Relaxed structures: Ta4V6GeSi

In Ta4V6GeSi, every Ge atom was replaced by Ga, Sn or Pb. Each began in the structure of Ta4V6GeSi, and the atoms and the lattice relaxed within its symmetry.

Ta4V6GaSi (P-3m1), relaxed in PBEsol (VASP):
{"group": "P-3m1", "cell": {"a": 4.874, "c": 8.424}, "sites": [["Ga", "1b", 0, 0, 0.5], ["Si", "1a", 0, 0, 0], ["Ta", "2d", "1/3", "2/3", 0.0619], ["Ta", "2d", "1/3", "2/3", 0.4374], ["V", "6i", 0.1716, 0.3432, 0.7534]]}

Ta4V6SnSi (P-3m1), relaxed in PBEsol (VASP):
{"group": "P-3m1", "cell": {"a": 4.94, "c": 8.508}, "sites": [["Si", "1a", 0, 0, 0], ["Sn", "1b", 0, 0, 0.5], ["Ta", "2d", "1/3", "2/3", 0.0618], ["Ta", "2d", "1/3", "2/3", 0.4325], ["V", "6i", 0.1737, 0.3474, 0.7594]]}

Ta4V6PbSi (P-3m1), relaxed in PBEsol (VASP):
{"group": "P-3m1", "cell": {"a": 4.967, "c": 8.526}, "sites": [["Pb", "1b", 0, 0, 0.5], ["Si", "1a", 0, 0, 0], ["Ta", "2d", "1/3", "2/3", 0.0618], ["Ta", "2d", "1/3", "2/3", 0.4314], ["V", "6i", 0.1748, 0.3497, 0.7616]]}

Ta4V6PbSi (P-3m1), held on the lattice of Ta4V6GeSi, relaxed in r2SCAN (VASP):
{"group": "P-3m1", "cell": {"a": 4.946, "c": 8.371}, "sites": [["Pb", "1b", 0, 0, 0.5], ["Si", "1a", 0, 0, 0], ["Ta", "2d", "1/3", "2/3", 0.0618], ["Ta", "2d", "1/3", "2/3", 0.4328], ["V", "6i", 0.1751, 0.3501, 0.7614]]}

Ta4V6PbSi (P-3m1), held on the lattice of Ta4V6GeSi, relaxed in PBEsol (VASP):
{"group": "P-3m1", "cell": {"a": 4.896, "c": 8.35}, "sites": [["Pb", "1b", 0, 0, 0.5], ["Si", "1a", 0, 0, 0], ["Ta", "2d", "1/3", "2/3", 0.0623], ["Ta", "2d", "1/3", "2/3", 0.4321], ["V", "6i", 0.175, 0.35, 0.7612]]}
